Relaxed structures: Y3NbRu4

One point defect at a time was put into Y3NbRu4: Y vacancy (14-fold site); Ru-on-Nb antisite; Ru vacancy (9-fold site). The perfect cell has 32 atoms. Its lattice was held, and the atoms relaxed.

A neutral Y vacancy (14-fold site) in Y3NbRu4 (P4/mmm), 32-atom cell, relaxed in r2SCAN:
{"group": "I4mm", "cell": {"a": 6.603, "c": 27.16}, "sites": [["Nb", "2a", 0, 0, 0.2452], ["Nb", "2a", 0, 0, 0.7483], ["Nb", "4b", 0, 0.5, 0.2496], ["Ru", "8c", 0.2493, 0.2493, 0.065], ["Ru", "8c", 0.2495, 0.2495, 0.9362], ["Ru", "8c", 0.2496, 0.2496, 0.6966], ["Ru", "8c", 0.2499, 0.2499, 0.3035], ["Y", "2a", 0, 0, 0.004], ["Y", "2a", 0, 0, 0.3723], ["Y", "2a", 0, 0, 0.4997], ["Y", "2a", 0, 0, 0.6248], ["Y", "2a", 0, 0, 0.8743], ["Y", "4b", 0, 0.5, 0.0003], ["Y", "4b", 0, 0.5, 0.1264], ["Y", "4b", 0, 0.5, 0.3739]]}

A neutral Y vacancy (14-fold site) in Y3NbRu4 (P4/mmm), 32-atom cell, relaxed in PBEsol:
{"group": "I4mm", "cell": {"a": 6.542, "c": 26.901}, "sites": [["Nb", "2a", 0, 0, 0.2452], ["Nb", "2a", 0, 0, 0.7484], ["Nb", "4b", 0, 0.5, 0.2494], ["Ru", "8c", 0.2494, 0.2494, 0.0652], ["Ru", "8c", 0.2496, 0.2496, 0.1961], ["Ru", "8c", 0.2497, 0.2497, 0.9362], ["Ru", "8c", 0.2499, 0.2499, 0.8036], ["Y", "2a", 0, 0, 0.0042], ["Y", "2a", 0, 0, 0.3722], ["Y", "2a", 0, 0, 0.4998], ["Y", "2a", 0, 0, 0.6252], ["Y", "2a", 0, 0, 0.8744], ["Y", "4b", 0, 0.5, 0.0004], ["Y", "4b", 0, 0.5, 0.1263], ["Y", "4b", 0, 0.5, 0.3738]]}

A neutral Ru-on-Nb antisite in Y3NbRu4 (P4/mmm), 32-atom cell, relaxed in r2SCAN:
{"group": "I4/mmm", "cell": {"a": 6.603, "c": 27.16}, "sites": [["Nb", "2b", 0, 0, 0.5], ["Nb", "4c", 0, 0.5, 0], ["Ru", "2a", 0, 0, 0], ["Ru", "16m", 0.2443, 0.2443, 0.4472], ["Ru", "16m", 0.2488, 0.2488, 0.1853], ["Y", "4d", 0, 0.5, 0.25], ["Y", "4e", 0, 0, 0.119], ["Y", "4e", 0, 0, 0.2484], ["Y", "4e", 0, 0, 0.3745], ["Y", "8g", 0, 0.5, 0.1235]]}

A neutral Ru-on-Nb antisite in Y3NbRu4 (P4/mmm), 32-atom cell, relaxed in PBEsol:
{"group": "I4/mmm", "cell": {"a": 6.542, "c": 26.901}, "sites": [["Nb", "2b", 0, 0, 0.5], ["Nb", "4c", 0, 0.5, 0], ["Ru", "2a", 0, 0, 0], ["Ru", "16m", 0.2444, 0.2444, 0.4469], ["Ru", "16m", 0.2489, 0.2489, 0.1853], ["Y", "4d", 0, 0.5, 0.25], ["Y", "4e", 0, 0, 0.1193], ["Y", "4e", 0, 0, 0.2485], ["Y", "4e", 0, 0, 0.3745], ["Y", "8g", 0, 0.5, 0.1235]]}

A neutral Ru vacancy (9-fold site) in Y3NbRu4 (P4/mmm), 32-atom cell, relaxed in r2SCAN:
{"group": "I4mm", "cell": {"a": 6.603, "c": 27.16}, "sites": [["Nb", "8c", 0.249, 0.249, 0.4997], ["Ru", "2a", 0, 0, 0.0519], ["Ru", "2a", 0, 0, 0.1847], ["Ru", "2a", 0, 0, 0.3134], ["Ru", "2a", 0, 0, 0.5478], ["Ru", "2a", 0, 0, 0.6863], ["Ru", "2a", 0, 0, 0.8164], ["Ru", "2a", 0, 0, 0.9456], ["Ru", "4b", 0, 0.5, 0.0538], ["Ru", "4b", 0, 0.5, 0.1856], ["Ru", "4b", 0, 0.5, 0.3155], ["Ru", "4b", 0, 0.5, 0.4477], ["Y", "8c", 0.2484, 0.2484, 0.3767], ["Y", "8c", 0.2496, 0.2496, 0.624], ["Y", "8c", 0.2498, 0.2498, 0.7503]]}

A neutral Ru vacancy (9-fold site) in Y3NbRu4 (P4/mmm), 32-atom cell, relaxed in PBEsol:
{"group": "I4mm", "cell": {"a": 6.542, "c": 26.901}, "sites": [["Nb", "8c", 0.2491, 0.2491, 0.9997], ["Ru", "2a", 0, 0, 0.0482], ["Ru", "2a", 0, 0, 0.1862], ["Ru", "2a", 0, 0, 0.3166], ["Ru", "2a", 0, 0, 0.4452], ["Ru", "2a", 0, 0, 0.5519], ["Ru", "2a", 0, 0, 0.6848], ["Ru", "2a", 0, 0, 0.813], ["Ru", "4b", 0, 0.5, 0.0541], ["Ru", "4b", 0, 0.5, 0.1856], ["Ru", "4b", 0, 0.5, 0.3156], ["Ru", "4b", 0, 0.5, 0.4472], ["Y", "8c", 0.248, 0.248, 0.8767], ["Y", "8c", 0.2496, 0.2496, 0.1239], ["Y", "8c", 0.2498, 0.2498, 0.2503]]}
